Computed properties of KCdSbBr3Cl3 (P1)

KCdSbBr3Cl3 was built from KCdSbCl6 (P312) by replacing 50% of the Cl by Br in an ordered pattern.

Method
The geometry is from r2SCAN (our DFT code, 500 eV cutoff). Single-point runs followed with the hybrid HSE06 (VASP). Values from PBEsol (our DFT code) follow a separate relaxation.

Computing times, on virtual CPUs of a shared AMD EPYC server
Method | k-points | One run
r2SCAN (our DFT code) | 4×4×4 | 2.3 min on 1 CPU
PBEsol (our DFT code) | 4×4×4 | 78 s on 1 CPU
LAK (VASP) | 4×4×4 | not given
SCAN+rVV10 (VASP) | 4×4×4 | not given
RS-DDH (VASP) | 3×3×2 | not given
HSE06 (VASP) | 3×3×2 | not given
One run is the wall time to compute the 9-atom cell from scratch, at fixed geometry with those k-points, plus any analysis of its bands, orbitals and charges, which differs between methods. One run of RS-DDH (VASP) leaves out the run for its permittivity.

Spin-orbit coupling is left out of the properties listed below, though the crystal holds Sb. The formation energy's elemental references include the Br2 molecule.

Structure
The crystal is triclinic (P1). Its primitive cell in POSCAR format:
KCdSbBr3Cl3
1.0
-3.541 6.1069 -0.0048
-3.503 -6.0848 -0.0015
0.0064 -0.0017 6.9562
Cl Br K Cd Sb
3 3 1 1 1
Direct
0.0015 0.3545 0.2989
0.6219 0.9921 0.7165
0.3776 0.3719 0.7155
0.6388 0.6401 0.2667
0.3536 0.9902 0.2675
0.0069 0.6219 0.7503
0.0004 0.0402 0.981
0.3321 0.6606 0.5016
0.6673 0.3285 0.502

Properties
Property | r2SCAN | HSE06 | PBEsol
Band gap (eV) | 3.38 | 3.90 | 3.05
Formation energy (eV/atom) | −1.317 | n/a | −1.172
Volume per atom (Å³) | 33.19 | n/a | 32.60
Mean static permittivity | 12.2 | n/a | 11.2
Bulk modulus (GPa) | n/a | n/a | 13
Harmonic-mean electron mass (m_e) | 0.994 | n/a | n/a

In r2SCAN the gap is nearly direct; the valence edge is mainly Br p, Cl p and Sb s; the conduction edge is mainly Sb p and Br p. Local-orbital LDA in the program CP2K disagrees on the volume per atom, giving 29.13 Å³. PBEsol+D3(BJ) in the program GPAW has no result, as its relaxation didn't settle in 14 steps.

Stability
At 0 K, r2SCAN finds no imaginary vibration at the zone centre.